Relaxed structures: MnSb2Se4

The amount of Ti in MnSb2Se4 was varied, by putting it in place of one Sb atom (5-fold site) in cells of 28 and 14 atoms. In each cell the atoms and the lattice relaxed.

MnSb2Se4 (C2/m), spin-polarized, relaxed in rev-vdW-DF2 (VASP):
{"group": "C2/m", "cell": {"a": 13.109, "b": 3.991, "c": 15.147, "beta": 115.61}, "sites": [["Mn", "2a", 0, 0, 0], ["Mn", "2c", 0, 0, 0.5], ["Sb", "4i", 0.1463, 0.5, 0.363], ["Sb", "4i", 0.2251, 0, 0.8743], ["Se", "4i", 0.0151, 0, 0.6745], ["Se", "4i", 0.0989, 0.5, 0.9435], ["Se", "4i", 0.1583, 0.5, 0.5449], ["Se", "4i", 0.166, 0, 0.1792]]}

Ti substituting for Sb (5-fold site) in MnSb2Se4 (C2/m), 12.5% Ti, spin-polarized, relaxed in rev-vdW-DF2 (VASP):
28
Lattice="-6.4582 1.9696 0.2463 -0.0056 7.8749 1.1511 -0.1016 -3.9995 -14.1333" pbc="T T T"
Mn -0.14 -0.089 -13.427
Se -1.903 -2.14 -13.217
Mn -0.127 3.871 -12.975
Se -1.89 1.82 -12.646
Sb -3.779 -0.343 -11.626
Sb -3.785 3.57 -11.047
Se -5.714 1.527 -10.768
Se -5.651 5.499 -10.38
Se -2.087 1.154 -9.075
Ti -0.375 -0.771 -8.624
Se -2.111 5.392 -8.467
Sb -0.539 3.165 -8.034
Se -5.025 -0.741 -7.826
Se -5.027 2.91 -7.336
Mn -3.239 0.941 -6.743
Se -1.547 -1.095 -6.312
Mn -3.241 4.972 -6.186
Se -1.725 2.817 -5.583
Sb -6.039 2.674 -4.77
Se -4.271 0.606 -4.322
Sb -6.094 6.644 -4.155
Se -4.272 4.584 -3.818
Se -0.941 0.346 -2.34
Se -0.926 4.259 -1.705
Sb -2.81 2.238 -1.553
Sb -2.835 6.163 -0.976
Se -4.733 4.04 0.036
Se -4.73 7.909 0.617

Ti substituting for Sb (5-fold site) in MnSb2Se4 (C2/m), 25% Ti, spin-polarized, relaxed in rev-vdW-DF2 (VASP):
14
Lattice="0 -3.8567 0 -6.5854 1.9284 0.0157 0.0129 1.9284 -13.7707" pbc="T T T"
Mn -6.472 0 -13.731
Se -1.611 0 -13.078
Sb -3.743 1.928 -11.979
Se -5.54 0 -11.256
Se -2.098 1.928 -9.367
Ti -0.817 0 -8.252
Se -5.554 0 -7.686
Mn -3.071 -1.928 -7.074
Se -1.745 0 -6.016
Sb -6.094 0 -5.028
Se -4.226 -1.928 -4.737
Se -0.839 0 -2.447
Sb -2.677 -1.928 -1.781
Se -4.808 0 -0.73
